Relaxed structures: Pd3NiSi4

One point defect at a time was put into Pd3NiSi4: Ni vacancy; Pd vacancy (site 3 of 3); Ni-on-Pd antisite (site 3 of 3). The perfect cell has 32 atoms. Its lattice was held, and the atoms relaxed.

A neutral Ni vacancy in Pd3NiSi4 (Pm), 32-atom cell, relaxed in r2SCAN:
31
Lattice="-5.4669 0 -5.9957 5.4838 0 -6.0111 -5.4754 -6.8507 0.0077" pbc="T T T"
Pd -2.745 -5.132 -10.153
Pd -2.72 -1.709 -10.165
Si -4.553 -3.412 -9.387
Si 0.881 0 -9.266
Si -6.334 -5.265 -8.467
Si -0.877 -5.087 -8.461
Si -0.859 -1.586 -8.475
Pd -2.692 -3.412 -7.843
Pd -2.693 0 -7.828
Pd 2.786 0 -7.83
Ni -5.444 -3.55 -7.175
Ni 0.032 -3.3 -7.182
Si -3.777 -5.138 -6.524
Si -3.797 -1.728 -6.507
Si 1.698 -1.713 -6.532
Si -7.183 -3.453 -5.588
Si -1.708 -3.398 -5.596
Si -1.733 0 -5.606
Si 3.768 0 -5.616
Pd -5.496 -5.214 -4.879
Pd -0.029 -5.118 -4.925
Pd -5.504 -1.733 -4.917
Pd -0.02 -1.637 -4.887
Pd -2.728 -5.141 -4.162
Pd -2.753 -1.719 -4.149
Si -4.561 -3.439 -3.383
Si 0.925 0 -3.366
Si -0.886 -1.764 -2.458
Pd -2.701 -3.438 -1.84
Ni 0.031 0 -1.189
Si -3.806 -5.122 -0.504

A neutral Ni vacancy in Pd3NiSi4 (Pm), 32-atom cell, relaxed in PBEsol:
31
Lattice="-5.4455 0 -5.9492 5.4642 0 -5.9662 -5.4548 -6.8327 0.0085" pbc="T T T"
Pd -2.741 -5.131 -10.067
Pd -2.719 -1.7 -10.076
Si -4.524 -3.41 -9.324
Si 0.893 0 -9.22
Si -6.314 -5.255 -8.373
Si -0.877 -5.077 -8.388
Si -0.859 -1.578 -8.382
Pd -2.666 -3.404 -7.794
Pd -2.682 0 -7.776
Pd 2.794 0 -7.783
Ni -5.414 -3.527 -7.107
Ni 0.041 -3.306 -7.115
Si -3.77 -5.132 -6.49
Si -3.784 -1.728 -6.467
Si 1.685 -1.701 -6.498
Si -1.707 0 -5.57
Si 3.752 0 -5.562
Si -7.166 -3.438 -5.532
Si -1.711 -3.395 -5.541
Pd -0.035 -5.107 -4.889
Pd -5.49 -1.726 -4.88
Pd -0.027 -1.651 -4.858
Pd -5.482 -5.182 -4.849
Pd -2.728 -5.132 -4.118
Pd -2.75 -1.702 -4.11
Si -4.533 -3.423 -3.366
Si 0.924 0 -3.361
Si -0.886 -1.755 -2.431
Pd -2.675 -3.429 -1.837
Ni 0.04 0 -1.17
Si -3.794 -5.105 -0.509

A neutral Pd vacancy (site 3 of 3) in Pd3NiSi4 (Pm), 32-atom cell, relaxed in r2SCAN:
31
Lattice="-5.4669 0 -5.9957 5.4838 0 -6.0111 -5.4754 -6.8507 0.0077" pbc="T T T"
Pd -2.683 -5.138 -10.214
Pd -2.71 -1.76 -10.168
Si -4.545 -3.375 -9.378
Si 0.931 -0.05 -9.385
Si -6.348 -5.138 -8.452
Si -0.904 -1.743 -8.488
Pd -8.184 -6.83 -7.84
Pd -2.699 -6.76 -7.825
Pd -2.699 -3.516 -7.825
Ni -5.439 -3.397 -7.182
Ni 0.036 -0.029 -7.189
Ni 0.046 -3.398 -7.128
Si -3.753 -1.732 -6.518
Si 1.723 -1.693 -6.526
Si -4.03 -5.138 -6.372
Si -7.123 -6.787 -5.583
Si -7.123 -3.489 -5.583
Si -1.702 -3.395 -5.59
Si 3.774 -0.03 -5.597
Pd -5.47 -1.826 -4.873
Pd 0.005 -1.599 -4.88
Pd -0.025 -5.138 -4.843
Pd -2.779 -5.138 -4.193
Pd -2.719 -1.665 -4.164
Si -4.578 -6.684 -3.402
Si -4.578 -3.592 -3.402
Si -6.332 -5.138 -2.546
Si -0.912 -1.682 -2.484
Pd -2.717 -3.446 -1.844
Ni 0.038 -0.027 -1.125
Si -3.816 -5.138 -0.485

A neutral Pd vacancy (site 3 of 3) in Pd3NiSi4 (Pm), 32-atom cell, relaxed in PBEsol:
31
Lattice="-5.4455 0 -5.9492 5.4642 0 -5.9662 -5.4548 -6.8327 0.0085" pbc="T T T"
Pd -2.69 -5.125 -10.124
Pd -2.711 -1.76 -10.078
Si -4.52 -3.371 -9.319
Si 0.935 -0.045 -9.327
Si -6.326 -5.125 -8.373
Si -0.914 -1.747 -8.409
Pd -8.139 -6.814 -7.792
Pd -2.684 -6.724 -7.767
Pd -2.684 -3.525 -7.767
Ni -5.411 -3.377 -7.12
Ni 0.056 -3.395 -7.068
Ni 0.044 -0.039 -7.129
Si -3.733 -1.724 -6.481
Si 1.722 -1.692 -6.489
Si -4.035 -5.125 -6.303
Si -7.087 -6.759 -5.529
Si -7.087 -3.49 -5.529
Si -1.698 -3.387 -5.536
Si 3.757 -0.029 -5.544
Pd -0.002 -1.611 -4.852
Pd -0.03 -5.125 -4.818
Pd -5.457 -1.805 -4.844
Pd -2.763 -5.125 -4.146
Pd -2.72 -1.657 -4.121
Si -4.553 -6.676 -3.403
Si -4.553 -3.573 -3.403
Si -6.309 -5.125 -2.522
Si -0.923 -1.669 -2.452
Pd -2.694 -3.435 -1.843
Ni 0.047 -0.022 -1.11
Si -3.8 -5.125 -0.497

A neutral Ni-on-Pd antisite (site 3 of 3) in Pd3NiSi4 (Pm), 32-atom cell, relaxed in r2SCAN:
32
Lattice="-5.4669 0 -5.9957 5.4838 0 -6.0111 -5.4754 -6.8507 0.0077" pbc="T T T"
Pd -2.712 -5.138 -10.173
Pd -2.721 -1.737 -10.165
Si -4.546 -3.423 -9.361
Si 0.929 -0.002 -9.369
Si -6.367 -5.138 -8.467
Si -0.893 -1.717 -8.473
Pd -8.181 -6.846 -7.835
Pd -2.7 -6.812 -7.828
Pd -2.7 -3.464 -7.828
Ni 0.037 -3.433 -7.181
Ni -5.439 -6.844 -7.145
Ni -5.439 -3.432 -7.145
Si -3.772 -1.712 -6.511
Si 1.703 -1.713 -6.519
Si -3.871 -5.138 -6.435
Si -7.138 -6.806 -5.572
Si -7.138 -3.47 -5.572
Si -1.721 -3.419 -5.598
Si 3.754 -0.007 -5.606
Pd -0.024 -5.138 -4.882
Pd -5.485 -1.711 -4.881
Pd -0.009 -1.714 -4.889
Ni -5.506 -5.138 -4.845
Pd -2.761 -5.138 -4.167
Pd -2.729 -1.688 -4.162
Si -4.57 -6.797 -3.416
Si -4.57 -3.479 -3.416
Si -6.34 -5.138 -2.541
Si -0.902 -1.708 -2.47
Pd -2.715 -3.43 -1.839
Ni -5.447 -6.843 -1.17
Si -3.798 -5.138 -0.502

A neutral Ni-on-Pd antisite (site 3 of 3) in Pd3NiSi4 (Pm), 32-atom cell, relaxed in PBEsol:
32
Lattice="-5.4455 0 -5.9492 5.4642 0 -5.9662 -5.4548 -6.8327 0.0085" pbc="T T T"
Pd -2.716 -5.125 -10.085
Pd -2.721 -1.732 -10.076
Si -4.522 -3.415 -9.302
Si 0.933 -0.001 -9.311
Si -6.347 -5.125 -8.388
Si -0.895 -1.713 -8.396
Pd -8.138 -6.829 -7.785
Pd -2.676 -6.792 -7.777
Pd -2.676 -3.458 -7.777
Ni -5.409 -6.826 -7.078
Ni -5.409 -3.423 -7.078
Ni 0.048 -3.425 -7.116
Si -3.757 -1.708 -6.472
Si 1.698 -1.709 -6.48
Si -3.849 -5.125 -6.393
Si 3.738 -0.006 -5.554
Si -7.115 -6.788 -5.519
Si -7.115 -3.461 -5.519
Si -1.716 -3.41 -5.545
Pd -0.031 -5.125 -4.852
Pd -5.473 -1.705 -4.851
Pd -0.018 -1.712 -4.86
Ni -5.493 -5.125 -4.819
Pd -2.757 -5.125 -4.123
Pd -2.73 -1.684 -4.118
Si -4.545 -6.783 -3.405
Si -4.545 -3.466 -3.405
Si -6.32 -5.125 -2.511
Si -0.904 -1.703 -2.438
Pd -2.692 -3.42 -1.836
Ni -5.417 -6.824 -1.15
Si -3.782 -5.125 -0.507
